Relaxed structures: W2O3S3

A uniaxial stress strained W2O3S3 along [010]. Positive strain is tensile. Indices refer to the conventional cell of the ordered crystal (Cmm2). The atoms and the rest of the lattice relaxed, so that the only stress is the imposed one.

W2O3S3 (Cmm2), -1% uniaxial strain along [010], relaxed in PBE+D3(BJ):
{"group": "Cmm2", "cell": {"a": 7.148, "b": 8.992, "c": 5.677}, "sites": [["O", "2b", 0, 0.5, 0.6011], ["O", "4d", 0.238, 0.5, 0.0395], ["S", "2a", 0, 0, 0.4728], ["S", "4e", 0, 0.2352, 0.9218], ["W", "2a", 0, 0, 0.101], ["W", "2b", 0, 0.5, 0.9025]]}

W2O3S3 (Cmm2), -0.5% uniaxial strain along [010], relaxed in PBE+D3(BJ):
{"group": "Cmm2", "cell": {"a": 7.164, "b": 9.037, "c": 5.592}, "sites": [["O", "2b", 0, 0.5, 0.5951], ["O", "4d", 0.2396, 0.5, 0.035], ["S", "2a", 0, 0, 0.4777], ["S", "4e", 0, 0.2372, 0.9279], ["W", "2a", 0, 0, 0.1002], ["W", "2b", 0, 0.5, 0.901]]}

W2O3S3 (Cmm2), +0.5% uniaxial strain along [010], relaxed in PBE+D3(BJ):
{"group": "Cmm2", "cell": {"a": 7.202, "b": 9.128, "c": 5.421}, "sites": [["O", "2b", 0, 0.5, 0.5826], ["O", "4d", 0.2431, 0.5, 0.0234], ["S", "2a", 0, 0, 0.4867], ["S", "4e", 0, 0.2417, 0.9444], ["W", "2a", 0, 0, 0.0972], ["W", "2b", 0, 0.5, 0.898]]}

W2O3S3 (Cmm2), +1% uniaxial strain along [010], relaxed in PBE+D3(BJ) (doubtful):
{"group": "Cmm2", "cell": {"a": 7.223, "b": 9.173, "c": 5.338}, "sites": [["O", "2b", 0, 0.5, 0.5762], ["O", "4d", 0.2449, 0.5, 0.0161], ["S", "2a", 0, 0, 0.4901], ["S", "4e", 0, 0.2442, 0.9552], ["W", "2a", 0, 0, 0.0944], ["W", "2b", 0, 0.5, 0.8965]]}

W2O3S3 (Cmm2), +1% uniaxial strain along [010], other dimensions held, relaxed in PBE+D3(BJ):
{"group": "Cmm2", "cell": {"a": 7.182, "b": 9.173, "c": 5.506}, "sites": [["O", "2b", 0, 0.5, 0.5886], ["O", "4d", 0.2426, 0.5, 0.0241], ["S", "2a", 0, 0, 0.4806], ["S", "4e", 0, 0.2411, 0.9434], ["W", "2a", 0, 0, 0.097], ["W", "2b", 0, 0.5, 0.899]]}
